Relaxed structures: HfZrSnSe6

In HfZrSnSe6, every Hf atom was replaced by Ti, Mo or Pt. Each began in the structure of HfZrSnSe6, and the atoms and the lattice relaxed within its symmetry.

HfZrSnSe6 (P312), relaxed in r2SCAN+rVV10 (VASP):
{"group": "P312", "cell": {"a": 6.58, "c": 6.267}, "sites": [["Hf", "1e", "2/3", "1/3", 0], ["Se", "6l", 0.3388, 0.0037, 0.749], ["Sn", "1a", 0, 0, 0], ["Zr", "1c", "1/3", "2/3", 0]]}

HfZrSnSe6 (P312), relaxed in rev-vdW-DF2 (VASP):
{"group": "P312", "cell": {"a": 6.58, "c": 6.17}, "sites": [["Hf", "1e", "2/3", "1/3", 0], ["Se", "6l", 0.3422, 0.0032, 0.7407], ["Sn", "1a", 0, 0, 0], ["Zr", "1c", "1/3", "2/3", 0]]}

TiZrSnSe6 (P312), relaxed in rev-vdW-DF2 (VASP):
{"group": "P312", "cell": {"a": 6.487, "c": 6.058}, "sites": [["Se", "6l", 0.3541, 0.0143, 0.7397], ["Sn", "1a", 0, 0, 0], ["Ti", "1e", "2/3", "1/3", 0], ["Zr", "1c", "1/3", "2/3", 0]]}

MoZrSnSe6 (P312), unstable to distortion according to a learned potential, relaxed in rev-vdW-DF2 (VASP):
{"group": "P312", "cell": {"a": 6.589, "c": 5.776}, "sites": [["Mo", "1e", "2/3", "1/3", 0], ["Se", "6l", 0.3632, 0.0161, 0.7322], ["Sn", "1a", 0, 0, 0], ["Zr", "1c", "1/3", "2/3", 0]]}

PtZrSnSe6 (P312), relaxed in rev-vdW-DF2 (VASP):
{"group": "P312", "cell": {"a": 6.504, "c": 6.239}, "sites": [["Pt", "1e", "2/3", "1/3", 0], ["Se", "6l", 0.3551, 0.0203, 0.7514], ["Sn", "1a", 0, 0, 0], ["Zr", "1c", "1/3", "2/3", 0]]}

PtZrSnSe6 (P312), held on the lattice of HfZrSnSe6, relaxed in r2SCAN+rVV10 (VASP):
{"group": "P312", "cell": {"a": 6.58, "c": 6.267}, "sites": [["Pt", "1e", "2/3", "1/3", 0], ["Se", "6l", 0.3548, 0.0223, 0.76], ["Sn", "1a", 0, 0, 0], ["Zr", "1c", "1/3", "2/3", 0]]}

PtZrSnSe6 (P312), held on the lattice of HfZrSnSe6, relaxed in rev-vdW-DF2 (VASP):
{"group": "P312", "cell": {"a": 6.579, "c": 6.171}, "sites": [["Pt", "1e", "2/3", "1/3", 0], ["Se", "6l", 0.356, 0.0208, 0.7522], ["Sn", "1a", 0, 0, 0], ["Zr", "1c", "1/3", "2/3", 0]]}
